Relaxed structures: ScAlN2

In ScAlN2 at 3 GPa, every Al atom was replaced by Ga or Y. Each began in the structure of ScAlN2, and the atoms and the lattice relaxed at 3 GPa within its symmetry.

ScGaN2 (P3m1), at 3 GPa, relaxed in PBE (Quantum ESPRESSO):
{"group": "P3m1", "cell": {"a": 3.371, "c": 5.255}, "sites": [["Ga", "1b", "1/3", "2/3", 0.5009], ["N", "1a", 0, 0, 0.3962], ["N", "1b", "1/3", "2/3", 0.8733], ["Sc", "1a", 0, 0, 0.9897]]}

ScYN2 (P3m1), at 3 GPa, relaxed in PBE (Quantum ESPRESSO):
{"group": "P3m1", "cell": {"a": 3.841, "c": 4.783}, "sites": [["N", "1a", 0, 0, 0.4092], ["N", "1b", "1/3", "2/3", 0.9383], ["Sc", "1a", 0, 0, 0.962], ["Y", "1b", "1/3", "2/3", 0.4505]]}
